Computed properties of Mg2SnGeN4 (Pmn21)

The starting structure is a calculated one from the Alexandria database (agm004810252).

Method
The geometry is from r2SCAN (our DFT code, 500 eV cutoff) under symmetry constraints. Values from the hybrid HSE06 (our DFT code) and PBEsol (our DFT code) follow a separate relaxation.

Computing times, on virtual CPUs of a shared Intel Xeon server
Method | k-points | One run
r2SCAN (our DFT code) | 4×4×5 | 2.3 min on 1 CPU
PBEsol (our DFT code) | 4×4×5 | 1.8 min on 1 CPU
SCAN+rVV10 (VASP) | 4×4×5 | not given
r2SCAN+D3(BJ)-ATM (our DFT code) | 4×4×5 | 74 s on 1 CPU
DD-RSH-CAM (our DFT code) | 2×3×3 | 2.5 min on 1 CPU
HSE06 (our DFT code) | 3×3×3 | 2.5 min on 1 CPU
One run is the wall time to compute the 16-atom cell from scratch, at fixed geometry with those k-points, plus any analysis of its bands, orbitals and charges, which differs between methods. One run of DD-RSH-CAM (our DFT code) leaves out the run for its permittivity. Semilocal runs correct the energies, forces and stresses of HSE06 (our DFT code) for a coarse k-mesh, and a single run's time leaves them out.

The HSE06 k-mesh is coarse, which can put its gap about 0.05 eV off.

Structure
data_Mg2SnGeN4
_symmetry_space_group_name_H-M 'Pmn21'
_symmetry_Int_Tables_number 31
_cell_length_a 6.532
_cell_length_b 5.856
_cell_length_c 5.329
_cell_angle_alpha 90
_cell_angle_beta 90
_cell_angle_gamma 90
loop_
_atom_site_label
_atom_site_fract_x
_atom_site_fract_y
_atom_site_fract_z
N1 0 0.6359 0.8927
N2 0 0.3307 0.3549
N3 0.2337 0.176 0.893
Mg1 0.251 0.1658 0.4994
Ge1 0 0.3335 0.0059
Sn1 0 0.6539 0.5032

Mg has 4 N at 2.05 to 2.10 Å; Sn has 4 N at 2.05 to 2.09 Å; Ge has 4 N at 1.86 to 1.88 Å.

Properties
Property | r2SCAN | HSE06 | PBEsol
Band gap (eV) | 1.94 | 2.78 | 1.43
Formation energy (eV/atom) | −0.598 | −0.477 | −0.538
Volume per atom (Å³) | 12.74 | 12.67 | 12.77
Mean static permittivity | 9.2 | n/a | 9.9
Bulk modulus (GPa) | n/a | 151 | 142
Harmonic-mean electron mass (m_e) | 0.197 | 0.212 | 0.174

In r2SCAN the gap is direct; the valence edge is mainly N p. In VASP, PBEsol gives a formation energy of −0.583 eV/atom (while in our DFT code it gives −0.538 eV/atom).

Stability
At 0 K, r2SCAN finds no imaginary vibration at the zone centre.